Relaxed structures: InSc3N4

Biaxial strain was applied to InSc3N4 in the (0001) plane. Positive strain is tensile. Indices refer to the conventional cell of the ordered crystal (R3m). On the cubic axes of the simpler crystal in which Sc and In aren't told apart, (0001) is of the type {111}. The atoms and the rest of the lattice relaxed, so that the only stress is the imposed one.

InSc3N4 (R3m), +1.2% biaxial strain in the (0001) plane, relaxed in r2SCAN (VASP):
{"group": "R3m", "cell": {"a": 3.523, "c": 33.557}, "sites": [["In", "3a", 0, 0, 0.9998], ["N", "3a", 0, 0, 0.187], ["N", "3a", 0, 0, 0.4377], ["N", "3a", 0, 0, 0.689], ["N", "3a", 0, 0, 0.9349], ["Sc", "3a", 0, 0, 0.2498], ["Sc", "3a", 0, 0, 0.5005], ["Sc", "3a", 0, 0, 0.7514]]}

InSc3N4 (R3m), +1.2% biaxial strain in the (0001) plane, relaxed in PBEsol (VASP):
{"group": "R3m", "cell": {"a": 3.502, "c": 33.301}, "sites": [["In", "3a", 0, 0, 0.9998], ["N", "3a", 0, 0, 0.1868], ["N", "3a", 0, 0, 0.4377], ["N", "3a", 0, 0, 0.6892], ["N", "3a", 0, 0, 0.9346], ["Sc", "3a", 0, 0, 0.2497], ["Sc", "3a", 0, 0, 0.5006], ["Sc", "3a", 0, 0, 0.7517]]}

InSc3N4 (R3m), +2.4% biaxial strain in the (0001) plane, relaxed in r2SCAN (VASP):
{"group": "R3m", "cell": {"a": 3.565, "c": 33.236}, "sites": [["In", "3a", 0, 0, 0.9999], ["N", "3a", 0, 0, 0.0655], ["N", "3a", 0, 0, 0.3112], ["N", "3a", 0, 0, 0.5625], ["N", "3a", 0, 0, 0.8133], ["Sc", "3a", 0, 0, 0.2483], ["Sc", "3a", 0, 0, 0.4992], ["Sc", "3a", 0, 0, 0.75]]}

InSc3N4 (R3m), +2.4% biaxial strain in the (0001) plane, relaxed in PBEsol (VASP):
{"group": "R3m", "cell": {"a": 3.544, "c": 32.961}, "sites": [["In", "3a", 0, 0, 0.9999], ["N", "3a", 0, 0, 0.0659], ["N", "3a", 0, 0, 0.311], ["N", "3a", 0, 0, 0.5625], ["N", "3a", 0, 0, 0.8135], ["Sc", "3a", 0, 0, 0.248], ["Sc", "3a", 0, 0, 0.4991], ["Sc", "3a", 0, 0, 0.7501]]}

InSc3N4 (R3m), +3.6% biaxial strain in the (0001) plane, relaxed in r2SCAN (VASP):
{"group": "R3m", "cell": {"a": 3.607, "c": 32.913}, "sites": [["In", "3a", 0, 0, 0.9997], ["N", "3a", 0, 0, 0.066], ["N", "3a", 0, 0, 0.3114], ["N", "3a", 0, 0, 0.5627], ["N", "3a", 0, 0, 0.8136], ["Sc", "3a", 0, 0, 0.248], ["Sc", "3a", 0, 0, 0.4989], ["Sc", "3a", 0, 0, 0.7498]]}

InSc3N4 (R3m), +3.6% biaxial strain in the (0001) plane, relaxed in PBEsol (VASP):
{"group": "R3m", "cell": {"a": 3.585, "c": 32.617}, "sites": [["In", "3a", 0, 0, 0.9997], ["N", "3a", 0, 0, 0.0664], ["N", "3a", 0, 0, 0.3112], ["N", "3a", 0, 0, 0.5627], ["N", "3a", 0, 0, 0.8137], ["Sc", "3a", 0, 0, 0.2476], ["Sc", "3a", 0, 0, 0.4988], ["Sc", "3a", 0, 0, 0.7499]]}

InSc3N4 (R3m), +3.6% biaxial strain in the (0001) plane, other dimensions held, relaxed in r2SCAN (VASP):
{"group": "R3m", "cell": {"a": 3.607, "c": 33.879}, "sites": [["In", "3a", 0, 0, 0.0001], ["N", "3a", 0, 0, 0.0653], ["N", "3a", 0, 0, 0.311], ["N", "3a", 0, 0, 0.5623], ["N", "3a", 0, 0, 0.8131], ["Sc", "3a", 0, 0, 0.2485], ["Sc", "3a", 0, 0, 0.4994], ["Sc", "3a", 0, 0, 0.7502]]}

InSc3N4 (R3m), +3.6% biaxial strain in the (0001) plane, other dimensions held, relaxed in PBEsol (VASP):
{"group": "R3m", "cell": {"a": 3.585, "c": 33.639}, "sites": [["In", "3a", 0, 0, 0.0001], ["N", "3a", 0, 0, 0.0657], ["N", "3a", 0, 0, 0.3107], ["N", "3a", 0, 0, 0.5623], ["N", "3a", 0, 0, 0.8132], ["Sc", "3a", 0, 0, 0.2482], ["Sc", "3a", 0, 0, 0.4994], ["Sc", "3a", 0, 0, 0.7503]]}
